Relaxed structures: Hf4ZrS8Te2

One point defect at a time was put into Hf4ZrS8Te2: S vacancy (site 4 of 8); Te vacancy (next to 3 Zr); Zr-on-Hf antisite (site 4 of 4). The perfect cell has 45 atoms. Its lattice was held, and the atoms relaxed.

Hf4ZrS8Te2 (P3m1), relaxed in r2SCAN+D3(BJ):
{"group": "P3m1", "cell": {"a": 3.693, "c": 30.466}, "sites": [["Hf", "1a", 0, 0, 0.2088], ["Hf", "1a", 0, 0, 0.4001], ["Hf", "1a", 0, 0, 0.5915], ["Hf", "1a", 0, 0, 0.8067], ["S", "1b", "1/3", "2/3", 0.2549], ["S", "1b", "1/3", "2/3", 0.4464], ["S", "1b", "1/3", "2/3", 0.6379], ["S", "1b", "1/3", "2/3", 0.8504], ["S", "1c", "2/3", "1/3", 0.1624], ["S", "1c", "2/3", "1/3", 0.3539], ["S", "1c", "2/3", "1/3", 0.5453], ["S", "1c", "2/3", "1/3", 0.9482], ["Te", "1b", "1/3", "2/3", 0.057], ["Te", "1c", "2/3", "1/3", 0.7437], ["Zr", "1a", 0, 0, 0.9929]]}

A neutral S vacancy (site 4 of 8) in Hf4ZrS8Te2 (P3m1), 45-atom cell, relaxed in r2SCAN+D3(BJ):
{"group": "P31m", "cell": {"a": 6.396, "c": 30.466}, "sites": [["Hf", "3c", 0, 0.3333, 0.5993], ["Hf", "3c", 0, "1/3", 0.7909], ["Hf", "3c", 0, 0.3333, 0.1941], ["Hf", "3c", 0, 0.3903, 0.4053], ["S", "1a", 0, 0, 0.0521], ["S", "1a", 0, 0, 0.6454], ["S", "1a", 0, 0, 0.8373], ["S", "2b", "1/3", "2/3", 0.0521], ["S", "2b", "1/3", "2/3", 0.4564], ["S", "2b", "1/3", "2/3", 0.6453], ["S", "2b", "1/3", "2/3", 0.8373], ["S", "3c", 0, 0.6666, 0.1503], ["S", "3c", 0, 0.6667, 0.7447], ["S", "3c", 0, 0.6673, 0.5527], ["S", "3c", 0, 0.7059, 0.3639], ["Te", "1a", 0, 0, 0.2569], ["Te", "2b", "1/3", "2/3", 0.2572], ["Te", "3c", 0, "2/3", 0.9432], ["Zr", "3c", 0, 0.3333, 0.0074]]}

A neutral S vacancy (site 4 of 8) in Hf4ZrS8Te2 (P3m1), 45-atom cell, relaxed in rVV10:
{"group": "P31m", "cell": {"a": 6.455, "c": 30.401}, "sites": [["Hf", "3c", 0, 0.3332, 0.4007], ["Hf", "3c", 0, "1/3", 0.2096], ["Hf", "3c", 0, 0.3334, 0.806], ["Hf", "3c", 0, 0.389, 0.5938], ["S", "1a", 0, 0, 0.1624], ["S", "1a", 0, 0, 0.3538], ["S", "1a", 0, 0, 0.9473], ["S", "2b", "1/3", "2/3", 0.1624], ["S", "2b", "1/3", "2/3", 0.3539], ["S", "2b", "1/3", "2/3", 0.542], ["S", "2b", "1/3", "2/3", 0.9473], ["S", "3c", 0, 0.6666, 0.8504], ["S", "3c", 0, 0.6667, 0.2565], ["S", "3c", 0, 0.6676, 0.4481], ["S", "3c", 0, 0.7041, 0.6363], ["Te", "1a", 0, 0, 0.7418], ["Te", "2b", "1/3", "2/3", 0.7414], ["Te", "3c", 0, 0.6667, 0.0581], ["Zr", "3c", 0, 0.3333, 0.9925]]}

A neutral Te vacancy (next to 3 Zr) in Hf4ZrS8Te2 (P3m1), 45-atom cell, relaxed in r2SCAN+D3(BJ):
{"group": "P31m", "cell": {"a": 6.396, "c": 30.466}, "sites": [["Hf", "3c", 0, 0.6665, 0.1938], ["Hf", "3c", 0, 0.6667, 0.4087], ["Hf", "3c", 0, "2/3", 0.5997], ["Hf", "3c", 0, 0.6667, 0.7909], ["S", "1a", 0, 0, 0.1502], ["S", "1a", 0, 0, 0.3623], ["S", "1a", 0, 0, 0.5535], ["S", "1a", 0, 0, 0.7448], ["S", "2b", "1/3", "2/3", 0.1499], ["S", "2b", "1/3", "2/3", 0.3623], ["S", "2b", "1/3", "2/3", 0.5535], ["S", "2b", "1/3", "2/3", 0.7448], ["S", "3c", 0, 0.3032, 0.0514], ["S", "3c", 0, 0.333, 0.8373], ["S", "3c", 0, 0.3333, 0.4548], ["S", "3c", 0, "1/3", 0.6459], ["Te", "2b", "1/3", "2/3", 0.941], ["Te", "3c", 0, 0.3333, 0.2568], ["Zr", "3c", 0, 0.6201, 0.0088]]}

A neutral Te vacancy (next to 3 Zr) in Hf4ZrS8Te2 (P3m1), 45-atom cell, relaxed in rVV10:
{"group": "P31m", "cell": {"a": 6.455, "c": 30.401}, "sites": [["Hf", "3c", 0, 0.6664, 0.8064], ["Hf", "3c", 0, 0.6667, 0.5908], ["Hf", "3c", 0, 0.6667, 0.4001], ["Hf", "3c", 0, 0.6667, 0.2094], ["S", "1a", 0, 0, 0.2562], ["S", "1a", 0, 0, 0.4471], ["S", "1a", 0, 0, 0.6382], ["S", "1a", 0, 0, 0.8506], ["S", "2b", "1/3", "2/3", 0.2562], ["S", "2b", "1/3", "2/3", 0.4471], ["S", "2b", "1/3", "2/3", 0.6382], ["S", "2b", "1/3", "2/3", 0.851], ["S", "3c", 0, 0.3038, 0.9483], ["S", "3c", 0, 0.3329, 0.1621], ["S", "3c", 0, 0.3333, 0.544], ["S", "3c", 0, "1/3", 0.3531], ["Te", "2b", "1/3", "2/3", 0.0607], ["Te", "3c", 0, 0.3333, 0.742], ["Zr", "3c", 0, 0.6205, 0.9915]]}

A neutral Zr-on-Hf antisite (site 4 of 4) in Hf4ZrS8Te2 (P3m1), 45-atom cell, relaxed in r2SCAN+D3(BJ):
{"group": "P31m", "cell": {"a": 6.396, "c": 30.466}, "sites": [["Hf", "1a", 0, 0, 0.4087], ["Hf", "1a", 0, 0, 0.5999], ["Hf", "1a", 0, 0, 0.7911], ["Hf", "2b", "1/3", "2/3", 0.1934], ["Hf", "2b", "1/3", "2/3", 0.4087], ["Hf", "2b", "1/3", "2/3", 0.5999], ["Hf", "2b", "1/3", "2/3", 0.7911], ["S", "3c", 0, 0.3333, 0.3623], ["S", "3c", 0, 0.3333, 0.5537], ["S", "3c", 0, "1/3", 0.745], ["S", "3c", 0, 0.3382, 0.1493], ["S", "3c", 0, 0.6666, 0.4548], ["S", "3c", 0, 0.6667, 0.6461], ["S", "3c", 0, 0.6667, 0.8375], ["S", "3c", 0, 0.6667, 0.0517], ["Te", "3c", 0, 0.3334, 0.9429], ["Te", "3c", 0, 0.6657, 0.2567], ["Zr", "1a", 0, 0, 0.0071], ["Zr", "1a", 0, 0, 0.1931], ["Zr", "2b", "1/3", "2/3", 0.0071]]}

A neutral Zr-on-Hf antisite (site 4 of 4) in Hf4ZrS8Te2 (P3m1), 45-atom cell, relaxed in rVV10:
{"group": "P31m", "cell": {"a": 6.455, "c": 30.401}, "sites": [["Hf", "1a", 0, 0, 0.2095], ["Hf", "1a", 0, 0, 0.4001], ["Hf", "1a", 0, 0, 0.5907], ["Hf", "2b", "1/3", "2/3", 0.2095], ["Hf", "2b", "1/3", "2/3", 0.4001], ["Hf", "2b", "1/3", "2/3", 0.5907], ["Hf", "2b", "1/3", "2/3", 0.8067], ["S", "3c", 0, 0.3333, 0.638], ["S", "3c", 0, "1/3", 0.2563], ["S", "3c", 0, "1/3", 0.4471], ["S", "3c", 0, 0.3376, 0.8513], ["S", "3c", 0, 0.6666, 0.5439], ["S", "3c", 0, 0.6667, 0.1622], ["S", "3c", 0, 0.6667, 0.3532], ["S", "3c", 0, 0.6667, 0.9477], ["Te", "3c", 0, 0.3333, 0.0584], ["Te", "3c", 0, 0.6657, 0.7419], ["Zr", "1a", 0, 0, 0.8068], ["Zr", "1a", 0, 0, 0.9928], ["Zr", "2b", "1/3", "2/3", 0.9928]]}
